Relaxed structures: MgCdHg2Se4

In MgCdHg2Se4, every Se atom was replaced by S or Te. Each began in the structure of MgCdHg2Se4, and the atoms and the lattice relaxed within its symmetry.

MgCdHg2Se4 (P3m1), relaxed in HSE06 (VASP):
{"group": "P3m1", "cell": {"a": 4.334, "c": 28.161}, "sites": [["Cd", "1c", "2/3", "1/3", 0.0034], ["Cd", "1c", "2/3", "1/3", 0.4939], ["Hg", "1a", 0, 0, 0.1313], ["Hg", "1a", 0, 0, 0.6213], ["Hg", "1a", 0, 0, 0.8768], ["Hg", "1c", "2/3", "1/3", 0.7489], ["Mg", "1a", 0, 0, 0.3706], ["Mg", "1c", "2/3", "1/3", 0.2525], ["Se", "1a", 0, 0, 0.2265], ["Se", "1a", 0, 0, 0.4623], ["Se", "1a", 0, 0, 0.7165], ["Se", "1a", 0, 0, 0.9721], ["Se", "1c", "2/3", "1/3", 0.0985], ["Se", "1c", "2/3", "1/3", 0.344], ["Se", "1c", "2/3", "1/3", 0.5889], ["Se", "1c", "2/3", "1/3", 0.8443]]}

MgCdHg2S4 (P3m1), relaxed in PBEsol (VASP):
{"group": "P3m1", "cell": {"a": 4.127, "c": 26.689}, "sites": [["Cd", "1c", "2/3", "1/3", 0.0036], ["Cd", "1c", "2/3", "1/3", 0.493], ["Hg", "1a", 0, 0, 0.1319], ["Hg", "1a", 0, 0, 0.6205], ["Hg", "1a", 0, 0, 0.8771], ["Hg", "1c", "2/3", "1/3", 0.7487], ["Mg", "1a", 0, 0, 0.3701], ["Mg", "1c", "2/3", "1/3", 0.2527], ["S", "1a", 0, 0, 0.2276], ["S", "1a", 0, 0, 0.4619], ["S", "1a", 0, 0, 0.7162], ["S", "1a", 0, 0, 0.9729], ["S", "1c", "2/3", "1/3", 0.0989], ["S", "1c", "2/3", "1/3", 0.3443], ["S", "1c", "2/3", "1/3", 0.5881], ["S", "1c", "2/3", "1/3", 0.8444]]}

MgCdHg2S4 (P3m1), relaxed in r2SCAN (VASP):
{"group": "P3m1", "cell": {"a": 4.149, "c": 26.933}, "sites": [["Cd", "1c", "2/3", "1/3", 0.0041], ["Cd", "1c", "2/3", "1/3", 0.4923], ["Hg", "1a", 0, 0, 0.1328], ["Hg", "1a", 0, 0, 0.6203], ["Hg", "1a", 0, 0, 0.8774], ["Hg", "1c", "2/3", "1/3", 0.7487], ["Mg", "1a", 0, 0, 0.3699], ["Mg", "1c", "2/3", "1/3", 0.2534], ["S", "1a", 0, 0, 0.2284], ["S", "1a", 0, 0, 0.4608], ["S", "1a", 0, 0, 0.7157], ["S", "1a", 0, 0, 0.973], ["S", "1c", "2/3", "1/3", 0.0991], ["S", "1c", "2/3", "1/3", 0.3442], ["S", "1c", "2/3", "1/3", 0.5873], ["S", "1c", "2/3", "1/3", 0.8443]]}

MgCdHg2Te4 (P3m1), relaxed in PBEsol (VASP):
{"group": "P3m1", "cell": {"a": 4.593, "c": 30.013}, "sites": [["Cd", "1c", "2/3", "1/3", 0.0014], ["Cd", "1c", "2/3", "1/3", 0.4981], ["Hg", "1a", 0, 0, 0.1273], ["Hg", "1a", 0, 0, 0.6238], ["Hg", "1a", 0, 0, 0.876], ["Hg", "1c", "2/3", "1/3", 0.7498], ["Mg", "1a", 0, 0, 0.3733], ["Mg", "1c", "2/3", "1/3", 0.2507], ["Te", "1a", 0, 0, 0.2216], ["Te", "1a", 0, 0, 0.4666], ["Te", "1a", 0, 0, 0.7179], ["Te", "1a", 0, 0, 0.9701], ["Te", "1c", "2/3", "1/3", 0.0954], ["Te", "1c", "2/3", "1/3", 0.3438], ["Te", "1c", "2/3", "1/3", 0.5921], ["Te", "1c", "2/3", "1/3", 0.8439]]}

MgCdHg2Te4 (P3m1), relaxed in r2SCAN (VASP):
{"group": "P3m1", "cell": {"a": 4.627, "c": 30.264}, "sites": [["Cd", "1c", "2/3", "1/3", 0.0017], ["Cd", "1c", "2/3", "1/3", 0.4974], ["Hg", "1a", 0, 0, 0.1282], ["Hg", "1a", 0, 0, 0.6235], ["Hg", "1a", 0, 0, 0.876], ["Hg", "1c", "2/3", "1/3", 0.7496], ["Mg", "1a", 0, 0, 0.3729], ["Mg", "1c", "2/3", "1/3", 0.2511], ["Te", "1a", 0, 0, 0.2226], ["Te", "1a", 0, 0, 0.4655], ["Te", "1a", 0, 0, 0.7177], ["Te", "1a", 0, 0, 0.9703], ["Te", "1c", "2/3", "1/3", 0.0959], ["Te", "1c", "2/3", "1/3", 0.3438], ["Te", "1c", "2/3", "1/3", 0.5915], ["Te", "1c", "2/3", "1/3", 0.8439]]}

MgCdHg2S4 (P3m1), held on the lattice of MgCdHg2Se4, relaxed in HSE06 (VASP):
{"group": "P3m1", "cell": {"a": 4.334, "c": 28.161}, "sites": [["Cd", "1c", "2/3", "1/3", 0.0032], ["Cd", "1c", "2/3", "1/3", 0.4934], ["Hg", "1a", 0, 0, 0.1311], ["Hg", "1a", 0, 0, 0.6209], ["Hg", "1a", 0, 0, 0.8766], ["Hg", "1c", "2/3", "1/3", 0.7486], ["Mg", "1a", 0, 0, 0.371], ["Mg", "1c", "2/3", "1/3", 0.2531], ["S", "1a", 0, 0, 0.2265], ["S", "1a", 0, 0, 0.4623], ["S", "1a", 0, 0, 0.7167], ["S", "1a", 0, 0, 0.9723], ["S", "1c", "2/3", "1/3", 0.0988], ["S", "1c", "2/3", "1/3", 0.3439], ["S", "1c", "2/3", "1/3", 0.5889], ["S", "1c", "2/3", "1/3", 0.8445]]}

MgCdHg2S4 (P3m1), held on the lattice of MgCdHg2Se4, relaxed in PBEsol (VASP):
{"group": "P3m1", "cell": {"a": 4.31, "c": 27.981}, "sites": [["Cd", "1c", "2/3", "1/3", 0.0029], ["Cd", "1c", "2/3", "1/3", 0.4941], ["Hg", "1a", 0, 0, 0.1304], ["Hg", "1a", 0, 0, 0.621], ["Hg", "1a", 0, 0, 0.8767], ["Hg", "1c", "2/3", "1/3", 0.7487], ["Mg", "1a", 0, 0, 0.3714], ["Mg", "1c", "2/3", "1/3", 0.2525], ["S", "1a", 0, 0, 0.2259], ["S", "1a", 0, 0, 0.4633], ["S", "1a", 0, 0, 0.7167], ["S", "1a", 0, 0, 0.9724], ["S", "1c", "2/3", "1/3", 0.098], ["S", "1c", "2/3", "1/3", 0.344], ["S", "1c", "2/3", "1/3", 0.5891], ["S", "1c", "2/3", "1/3", 0.8445]]}

MgCdHg2S4 (P3m1), held on the lattice of MgCdHg2Se4, relaxed in r2SCAN (VASP):
{"group": "P3m1", "cell": {"a": 4.332, "c": 28.195}, "sites": [["Cd", "1c", "2/3", "1/3", 0.0035], ["Cd", "1c", "2/3", "1/3", 0.4929], ["Hg", "1a", 0, 0, 0.1316], ["Hg", "1a", 0, 0, 0.6204], ["Hg", "1a", 0, 0, 0.877], ["Hg", "1c", "2/3", "1/3", 0.7485], ["Mg", "1a", 0, 0, 0.3709], ["Mg", "1c", "2/3", "1/3", 0.2535], ["S", "1a", 0, 0, 0.2273], ["S", "1a", 0, 0, 0.4618], ["S", "1a", 0, 0, 0.7162], ["S", "1a", 0, 0, 0.9729], ["S", "1c", "2/3", "1/3", 0.0987], ["S", "1c", "2/3", "1/3", 0.3441], ["S", "1c", "2/3", "1/3", 0.5879], ["S", "1c", "2/3", "1/3", 0.8445]]}
